Relaxed structures: Sr2RhPt3Si4

In Sr2RhPt3Si4, one Sr atom in 8 was replaced by La or Eu. All runs used one cell of 40 atoms, in which the atoms and the lattice relaxed.

Sr2RhPt3Si4 (P-4m2), relaxed in PBEsol:
{"group": "P-4m2", "cell": {"a": 4.182, "c": 10.104}, "sites": [["Pt", "1b", 0.5, 0.5, 0], ["Pt", "2g", 0, 0.5, 0.6253], ["Rh", "1a", 0, 0, 0], ["Si", "1c", 0.5, 0.5, 0.5], ["Si", "1d", 0, 0, 0.5], ["Si", "2g", 0, 0.5, 0.8712], ["Sr", "2g", 0, 0.5, 0.2542]]}

La substituting for Sr in Sr2RhPt3Si4 (P-4m2), 1 in 8, relaxed in PBEsol:
40
Lattice="0 8.3722 0 -8.3717 0 0 4.1858 4.1861 10.0811" pbc="T T T"
Pt -6.276 2.093 0.009
Pt -2.096 2.093 0.009
Rh 0 4.189 0.004
Rh 0 8.369 0.004
Si -6.285 4.181 1.302
Si -2.086 4.181 1.302
Si -6.285 8.377 1.302
Si -2.086 8.377 1.302
Sr -4.186 2.093 2.567
La 0 2.093 2.592
Sr -4.186 6.279 2.554
Sr 0 6.279 2.567
Pt -6.28 4.184 3.776
Pt -2.092 4.184 3.776
Pt -6.28 8.374 3.776
Pt -2.092 8.374 3.776
Si -2.092 2.093 5.042
Si 2.092 2.093 5.042
Si -4.186 4.203 5.035
Si 0 4.185 5.039
Si -6.262 6.279 5.033
Si -2.109 6.279 5.033
Si -4.186 8.356 5.035
Si 0 8.374 5.039
Pt -4.186 6.279 6.324
Pt 0 6.279 6.284
Pt -4.186 10.465 6.287
Pt 0 10.465 6.29
Sr -2.093 4.188 7.518
Sr 2.093 4.188 7.518
Sr -2.093 8.37 7.518
Sr 2.093 8.37 7.518
Si -4.186 6.279 8.797
Si 0 6.279 8.778
Si -4.186 10.465 8.778
Si 0 10.465 8.781
Rh 0 4.186 10.078
Rh 0 8.372 10.078
Pt -2.093 10.465 10.077
Pt 2.093 10.465 10.077

La substituting for Sr in Sr2RhPt3Si4 (P-4m2), 1 in 8, relaxed in r2SCAN:
40
Lattice="0 8.4416 0 -8.4419 0 0 4.2209 4.2208 10.1156" pbc="T T T"
Pt -6.329 2.11 0.009
Pt -2.113 2.11 0.009
Rh 0 4.226 0.003
Rh 0 8.436 0.003
Si -6.338 4.215 1.291
Si -2.104 4.215 1.291
Si -6.338 8.447 1.291
Si -2.104 8.447 1.291
Sr -4.221 2.11 2.579
La 0 2.11 2.604
Sr -4.221 6.331 2.561
Sr 0 6.331 2.578
Pt -6.333 4.219 3.8
Pt -2.109 4.219 3.8
Pt -6.333 8.444 3.8
Pt -2.109 8.444 3.8
Si -6.311 6.331 5.049
Si -2.131 6.331 5.049
Si -4.221 4.242 5.052
Si 0 4.219 5.058
Si -4.221 8.421 5.052
Si 0 8.443 5.058
Si -2.109 10.552 5.061
Si 2.109 10.552 5.061
Pt -4.221 6.331 6.338
Pt 0 6.331 6.291
Pt -4.221 10.552 6.293
Pt 0 10.552 6.3
Sr -2.11 4.223 7.543
Sr 2.11 4.223 7.543
Sr -2.11 8.44 7.543
Sr 2.11 8.44 7.543
Si -4.221 6.331 8.843
Si 0 6.331 8.825
Si -4.221 10.552 8.824
Si 0 10.552 8.829
Rh 0 4.221 10.113
Rh 0 8.442 10.113
Pt -2.111 10.552 10.111
Pt 2.111 10.552 10.111

La substituting for Sr in Sr2RhPt3Si4 (P-4m2), 1 in 8, relaxed in HSE06:
40
Lattice="0 8.3725 0 -8.3711 0 0 4.1855 4.1862 10.1745" pbc="T T T"
Pt -6.274 2.093 0.009
Pt -2.097 2.093 0.009
Rh 0 4.19 0.002
Rh 0 8.369 0.002
Si -6.29 4.18 1.316
Si -2.081 4.18 1.316
Si -6.29 8.379 1.316
Si -2.081 8.379 1.316
Sr -4.186 2.093 2.608
La 0 2.093 2.632
Sr -4.186 6.279 2.58
Sr 0 6.279 2.608
Pt -6.279 4.184 3.817
Pt -2.092 4.184 3.817
Pt -6.279 8.374 3.817
Pt -2.092 8.374 3.817
Si -4.186 4.216 5.08
Si 0 4.176 5.088
Si -6.25 6.279 5.076
Si -2.121 6.279 5.076
Si -4.186 8.343 5.08
Si 0 8.382 5.088
Si -2.084 10.466 5.09
Si 2.084 10.466 5.09
Pt 0 6.279 6.321
Pt -4.186 10.466 6.322
Pt -4.186 6.279 6.387
Pt 0 10.466 6.351
Sr -2.094 4.189 7.576
Sr 2.094 4.189 7.576
Sr -2.094 8.37 7.576
Sr 2.094 8.37 7.576
Si -4.186 6.279 8.879
Si 0 6.279 8.861
Si -4.186 10.466 8.857
Si 0 10.466 8.865
Rh 0 4.187 10.173
Rh 0 8.372 10.173
Pt -2.094 10.466 10.171
Pt 2.094 10.466 10.171

Eu substituting for Sr in Sr2RhPt3Si4 (P-4m2), 1 in 8, spin-polarized, relaxed in PBEsol:
40
Lattice="0 8.3484 0 -8.3471 0 0 4.1736 4.1742 10.0956" pbc="T T T"
Rh -4.174 0.002 0.006
Pt -6.264 2.087 0.009
Pt -2.083 2.087 0.009
Rh -4.174 4.172 0.006
Rh 0 4.173 0.006
Pt -6.264 6.261 0.006
Pt -2.083 6.261 0.006
Rh 0 8.35 0.006
Si -6.278 4.159 1.313
Si -2.069 4.159 1.313
Si -6.278 8.363 1.313
Si -2.069 8.363 1.313
Sr -4.174 2.087 2.57
Eu 0 2.087 2.589
Sr -4.174 6.261 2.555
Sr 0 6.261 2.572
Pt -6.267 4.168 3.774
Pt -2.08 4.168 3.774
Pt -6.267 8.355 3.774
Pt -2.08 8.355 3.774
Si -2.071 2.087 5.04
Si 2.071 2.087 5.04
Si -4.174 4.187 5.038
Si 0 4.159 5.04
Si -6.248 6.261 5.038
Si -2.099 6.261 5.038
Si -4.174 8.335 5.038
Si 0 8.364 5.04
Pt -4.174 6.261 6.324
Pt 0 6.261 6.293
Pt -4.174 10.436 6.291
Pt 0 10.436 6.325
Sr -2.087 4.176 7.531
Sr 2.087 4.176 7.531
Sr -2.087 8.347 7.531
Sr 2.087 8.347 7.531
Si -4.174 6.261 8.796
Si 0 6.261 8.791
Si -4.174 10.436 8.787
Si 0 10.436 8.804

Eu substituting for Sr in Sr2RhPt3Si4 (P-4m2), 1 in 8, spin-polarized, relaxed in r2SCAN:
40
Lattice="0 8.4355 0 -8.4344 0 0 4.2172 4.2177 10.0995" pbc="T T T"
Pt -6.328 2.109 0.009
Pt -2.106 2.109 0.009
Rh -4.217 4.216 0.006
Rh 0 4.218 0.005
Pt -6.328 6.327 0.005
Pt -2.106 6.327 0.005
Rh -4.217 8.437 0.006
Rh 0 8.435 0.005
Si -6.342 4.204 1.291
Si -2.093 4.204 1.291
Si -6.342 8.449 1.291
Si -2.093 8.449 1.291
Sr -4.217 2.109 2.573
Eu 0 2.109 2.585
Sr -4.217 6.327 2.555
Sr 0 6.327 2.574
Pt -6.331 4.213 3.788
Pt -2.104 4.213 3.788
Pt -6.331 8.44 3.788
Pt -2.104 8.44 3.788
Si -2.091 2.109 5.041
Si 2.091 2.109 5.041
Si -4.217 4.233 5.042
Si 0 4.202 5.042
Si -6.311 6.327 5.041
Si -2.123 6.327 5.041
Si -4.217 8.42 5.042
Si 0 8.451 5.042
Pt -4.217 6.327 6.317
Pt 0 6.327 6.28
Pt -4.217 10.544 6.278
Pt 0 10.544 6.313
Sr -2.108 4.219 7.533
Sr 2.108 4.219 7.533
Sr -2.108 8.434 7.533
Sr 2.108 8.434 7.533
Si -4.217 6.327 8.825
Si 0 6.327 8.819
Si -4.217 10.544 8.815
Si 0 10.544 8.829

Eu substituting for Sr in Sr2RhPt3Si4 (P-4m2), 1 in 8, spin-polarized, relaxed in HSE06:
40
Lattice="0 8.3609 0 -8.3601 0 0 4.1801 4.1805 10.1813" pbc="T T T"
Rh -4.18 0.002 0.004
Pt -6.27 2.09 0.004
Pt -2.09 2.09 0.004
Rh -4.18 4.179 0.004
Rh 0 4.182 0.002
Pt -6.273 6.271 0.004
Pt -2.087 6.271 0.004
Rh 0 8.36 0.002
Si -6.284 4.169 1.318
Si -2.076 4.169 1.318
Si -6.284 8.372 1.318
Si -2.076 8.372 1.318
Sr -4.18 2.09 2.607
Eu 0 2.09 2.613
Sr -4.18 6.271 2.587
Sr 0 6.271 2.608
Pt -6.271 4.18 3.816
Pt -2.089 4.18 3.816
Pt -6.271 8.361 3.816
Pt -2.089 8.361 3.816
Si -2.073 2.09 5.084
Si 2.073 2.09 5.084
Si -4.18 4.197 5.086
Si 0 4.164 5.084
Si -6.255 6.271 5.085
Si -2.105 6.271 5.085
Si -4.18 8.344 5.086
Si 0 8.377 5.084
Pt 0 6.271 6.338
Pt -4.18 10.451 6.335
Pt -4.18 6.271 6.378
Pt 0 10.451 6.375
Sr -2.09 4.181 7.582
Sr 2.09 4.181 7.582
Sr -2.09 8.36 7.582
Sr 2.09 8.36 7.582
Si -4.18 6.271 8.877
Si 0 6.271 8.869
Si -4.18 10.451 8.867
Si 0 10.451 8.88
